Hg2GeSe4 (I-42m)

Hg2GeSe4 was built from Hg2GeTe4 (I-42m) by replacing Te by Se.

HSE06: hybrid DFT (VASP), gave the structure
G0W0@r2SCAN: many-body GW (VASP), at the HSE06 geometry
r2SCAN: meta-GGA DFT (VASP), relaxed for itself

Computing times, on virtual CPUs of a shared Intel Xeon server
Method | k-points | One run
HSE06 (VASP) | 3×3×3 | not given
r2SCAN (VASP) | 6×6×6 | not given
GLLB-SC (GPAW) | 6×6×6 | 66 s on 2 CPUs
MS0 (VASP) | 6×6×6 | not given
SCAN0 (VASP) | 3×3×3 | not given
G0W0@r2SCAN (VASP) | 3×3×3 | not given
evGW0@r2SCAN (VASP) | 3×3×3 | not given
One run is the wall time to compute the 7-atom cell from scratch, at fixed geometry with those k-points, plus any analysis of its bands, orbitals and charges, which differs between methods. Semilocal runs correct the energies, forces and stresses of HSE06 (VASP) for a coarse k-mesh, and a single run's time leaves them out.

The G0W0@r2SCAN gap is rough, as its basis and k-mesh aren't fully converged. Spin-orbit coupling is left out of the properties listed below, though the crystal holds Hg. Optical values are for the mean permittivity over polarisations, from direct transitions, broadened by 0.1 eV or more, and lack excitons, local fields and phonons. They have a k-mesh of their own (10×10×10), which can leave them a few per cent off. For G0W0@r2SCAN they come from the transitions of r2SCAN, all moved by the difference between the direct gaps, which can jump by a few tenths of an eV where that gap changes its k-point or its bands. For HSE06 they come from its own bands, often on a coarser mesh. The onset of absorption is not the band gap. In tests on known crystals, it was typically 23% too low in PBEsol and 8% too low in r2SCAN, but 9% too high with the hybrid HSE06. The HSE06 k-mesh is coarse, which can put its gap about 0.05 eV off.

The crystal is tetragonal (I-42m). Its primitive cell in extended XYZ format, in Å:
7
Lattice="-3.0654 3.0654 5.4024 3.0654 -3.0654 5.4024 3.0654 3.0654 -5.4024" pbc="T T T"
Ge 0 0 0
Se 1.595 -1.595 4.271
Se 1.47 1.47 1.132
Se -1.595 1.595 4.271
Se 1.595 1.595 6.534
Hg 3.065 0 2.701
Hg 0 3.065 2.701

At 0 K, the machine-learned potential PET-OMAD-S finds no imaginary vibration in a supercell of 56 atoms.

Property | Method and value
Band gap (eV) | HSE06 gives 1.42, G0W0@r2SCAN gives 1.45, r2SCAN gives 0.91
Formation energy (eV/atom) | HSE06 gives −0.317, r2SCAN gives −0.276
Volume per atom (Å³) | HSE06 gives 29.01, r2SCAN gives 28.78
Onset of strong absorption (10 per μm), in eV | HSE06 gives 2.61, G0W0@r2SCAN gives 2.47, r2SCAN gives 2.07

In HSE06 the gap is direct; the valence edge is mainly Se p; the conduction edge is mainly Hg s, Se p and Se s. The self-consistent evGW0@r2SCAN in the program VASP gives a band gap of 1.52 eV. SCAN0 typically makes a semiconductor's gap 0.7 eV too wide. The hybrid SCAN0 in the program VASP disagrees on the band gap, giving 2.07 eV. rVV10 in the program Quantum ESPRESSO disagrees on the band gap, giving 0.44 eV.